Computed properties of Au2In (I4/mcm)

The starting structure is a calculated one from the Alexandria database (agm003196025).

We optimised the atoms and lattice with plane-wave PBEsol in our DFT code, keeping the symmetry. For comparison we relaxed it with the machine-learned potential SevenNet-0.

Computing times, on virtual CPUs of a shared AMD EPYC server
Method | k-points | One run
PBEsol (our DFT code) | 9×9×9 | 35 s on 1 CPU
MS-PBEl (VASP) | 9×9×9 | not given
SCAN (VASP) | 9×9×9 | not given
HSE06 (our DFT code) | 7×7×7 | 56 s on 6 CPUs
HSEsol (our DFT code) | 7×7×7 | 60 s on 6 CPUs
SevenNet-0 | n/a | under 1 s on 1 CPU
One run is the wall time to compute the 6-atom cell from scratch, at fixed geometry with those k-points, plus any analysis of its bands, orbitals and charges, which differs between methods.

The plasma energy is the unscreened one, from the bands' slopes on the Fermi surface, which was sampled on a fine grid of its own, and not on the k-mesh. It is not the plasmon's energy, which is shifted by transitions between bands. Among metals that have been measured, Drude fits to optical data mostly come within 10% of such values for simple and noble metals. They are up to about 40% lower for transition metals and their compounds, and lower still for strongly correlated ones. The mean over directions is a root mean square. Spin-orbit coupling can matter with Au: in tests on metals with 5d elements, it lowered the plasma energy by 5% typically and 17% at most. The resistivity is only the part that phonons cause in a perfect, ordered crystal, by the Boltzmann equation with harmonic phonons and no thermal expansion. In tests, half of 74 compounds measured 1.1 to 2 times r2SCAN's value, or 1.2 to 2.1 times PBEsol's, in part from their defects. A quarter measured more, carbides often several times as much, and a few about a third less than was computed. Spin-orbit coupling is left out, and can matter with Au: in tests with Ta, W, Re, Ir and Pt, leaving it out put the resistivity 4 to 36% low. The mean over directions is the inverse of the mean conductivity, and is near a polycrystal's value.

data_Au2In
_symmetry_space_group_name_H-M 'I4/mcm'
_symmetry_Int_Tables_number 140
_cell_length_a 5.504
_cell_length_b 5.504
_cell_length_c 8.07
_cell_angle_alpha 90
_cell_angle_beta 90
_cell_angle_gamma 90
loop_
_atom_site_label
_atom_site_fract_x
_atom_site_fract_y
_atom_site_fract_z
In1 0 0 0.25
Au1 0.3239 0.1761 0

Method | Formation energy (eV/atom) | Volume per atom (Å³) | Resistivity from phonons at 300 K (mean over directions), in μΩ cm | Drude plasma energy (mean over directions), in eV
PBEsol | −0.127 | 20.37 | 11.0 | 6.61
SevenNet-0 | −0.169 | 21.73 | n/a | n/a

It has no band gap in PBEsol. It has none in HSE06 or HSEsol either.

At 0 K, PBEsol finds no imaginary vibration in a supercell of 48 atoms.